Orthorhombic W3VS8 from first principles

The starting structure is that of WS2 (P6_3/mmc), with 1/4 of the W replaced by V in one ordered arrangement.

We optimised the atoms and lattice with plane-wave PBE+D3(BJ), keeping the symmetry.

Computing times, on virtual CPUs of a shared Intel Xeon (Granite Rapids) server
Method | k-points | One run
PBE+D3(BJ) | 10×3×6 | 92 s on 2 CPUs
r2SCAN | 10×3×6 | 90 s on 1 CPU
One run is the wall time to compute the 12-atom cell from scratch, at fixed geometry with those k-points, plus any analysis of its bands, orbitals and charges, which differs between methods.

The density of states is a broadened average over interpolated bands, and can be 20% or more from the value at the Fermi level itself. The formation energy's elemental references include the S8 molecule.

Orthorhombic, Pmm2 (No. 25), with a = 3.152 Å, b = 11.927 Å, c = 5.464 Å
S 2h (1/2, 0.3721, 0.161), 2h (1/2, 0.1318, 0.833), 2g (0, 0.3736, 0.674), 2g (0, 0.1319, 0.333)
V 1d (1/2, 1/2, 0.830)
W 1c (1/2, 0, 0.166), 1a (0, 0, 0.666), 1b (0, 1/2, 0.337)

Property | PBE+D3(BJ)
Formation energy (eV/atom) | −0.968
Volume per atom (Å³) | 17.12
Density of states within 0.4 eV of E_F (states/eV per atom) | 0.24

It has no band gap in PBE+D3(BJ), and the states at the Fermi level are mainly V d and W d. The tight-binding model GFN1-xTB disagrees on the density of states within 0.4 eV of E_F, giving 0.39 states/eV per atom.